Crystal record: InCr2Fe3O9 (Cmcm)

The starting structure is that of InMnO3 (P-3c1), with the In on one of its sites replaced by Cr, and Mn replaced by Fe.

VASP relaxed the atoms and the lattice in PBE+U, with PBE PAW potentials (O, Cr_pv, Fe_pv, In_d), a 520 eV cutoff, Gaussian smearing of 0.05 eV, U = 3.7 eV on Cr d, U = 5.3 eV on Fe d and 5×5×2 k-points along the computed cell's own vectors. r2SCAN was run once at that geometry, with no U, from the same starting spins. Its potential for Cr has the 3p shell in the core. The spins are collinear and spin–orbit coupling is left out, so no moment has an orbital part. An atom's moment is the part within a sphere round it, so the atoms' moments needn't add up to the cell's. In a test, such moments on V to Ni lay typically 0.2 to 0.4 μB from measured ordered moments. In a test, a search of spin orders like the one below ended with antiparallel spins for three in four known antiferromagnets, and with parallel ones for seven in eight ferromagnets.

Computing times, on virtual CPUs of a shared server
Method | k-points | Work | Runs | Total CPU time
PBE+U (VASP) | 5×5×2 | 1 cell of 30 atoms, relaxed | 6 | 5.3 h
r2SCAN (VASP) | 5×5×2 | 1 cell of 30 atoms, fixed geometry | 1 | 1.9 h
A total includes any relaxation, mostly from another method's geometry, and further runs for band edges, spin states, other properties or references, whose cells and meshes can differ.

To within 0.02 Å, the relaxed crystal has the higher symmetry P63/mcm. In a test of crystals so near a higher symmetry, about one in twenty had stopped over 1 meV per atom short of its minimum. The PBE+U formation energy is against the pure elements, each relaxed by the same method but with no U on Cr or Fe. It includes the fitted corrections of Wang et al. (2021) that the Materials Project uses: −0.687 eV for each O, −1.999 eV for each Cr and −2.256 eV for each Fe. In a test on known compounds, such values lay typically 0.05 eV per atom from measured enthalpies, and over 0.18 in one case of ten. It doesn't show whether the crystal is stable against other compounds.

The crystal is orthorhombic (Cmcm). Its 30-atom cell in extended XYZ format, in Å:
30
Lattice="5.6902 0 0 -2.8451 4.9226 0 0 0 12.1214" pbc="T T T"
O 0.004 0 9.091
O 5.686 0 3.03
O 2.849 1.646 3.03
O 2.841 1.646 9.091
O -0.004 3.277 9.091
O 0.004 3.277 3.03
O 3.691 0 11.138
O 0.998 1.729 11.139
O 3.844 3.194 11.139
O 1.847 3.194 5.078
O -0.998 1.729 5.078
O 1.999 0 5.077
O 1.999 0 0.984
O 1.847 3.194 0.982
O -0.998 1.729 0.982
O 0.998 1.729 7.043
O 3.844 3.194 7.043
O 3.691 0 7.044
Cr 2.845 1.641 6.061
Cr 2.845 1.641 0
Cr 0 3.282 6.061
Cr 0 3.282 0
Fe -1.887 3.265 9.091
Fe 1.887 3.265 3.03
Fe 1.916 0 3.03
Fe 3.775 0 9.091
Fe 0.959 1.658 9.091
Fe 4.732 1.658 3.03
In 0 0 0
In 0 0 6.061

Spin moments in μB, in the same order of atoms:
PBE+U: −0.09 −0.09 −0.09 −0.09 −0.09 −0.09 −0.13 −0.13 0.02 0.02 −0.13 −0.13 −0.13 0.02 −0.13 −0.13 0.02 −0.13 3.00 3.00 3.00 3.00 4.16 4.16 −4.24 −4.24 −4.24 −4.24 0.03 0.03
r2SCAN: −0.12 −0.12 −0.12 −0.12 −0.12 −0.12 −0.13 −0.13 0.04 0.04 −0.13 −0.13 −0.13 0.04 −0.13 −0.13 0.04 −0.13 2.95 2.95 2.94 2.94 3.88 3.88 −4.00 −4.00 −4.00 −4.00 0.03 0.03

Net spin moment of the 30-atom cell: PBE+U gives 2.00 μB, r2SCAN gives 2.00 μB
Formation energy: PBE+U gives −1.924 eV/atom
Volume: PBE+U gives 11.32 Å³ per atom

In PBE+U the state given has antiparallel spins that don't cancel, and a gap at the computed k-points. Its spins started with sizes of 4 μB on Cr and 5 μB on Fe. The crystal was first relaxed from a start with parallel spins, and two other patterns of signs were then tried at that geometry. The lower lay 123 meV per atom of Cr or Fe below the first state, so it was relaxed in its turn and is the one given. The first had parallel spins, with a net moment of 42.00 μB for this cell. An order that wasn't tried may lie lower. The relaxation kept the symmetry of the atoms and their starting spins. Any distortions of under 0.02 Å were then averaged out. The crystal started in the space group P-3c1 and ended in Cmcm. That change may belong to this one state at 0 K, and need not be seen in a sample.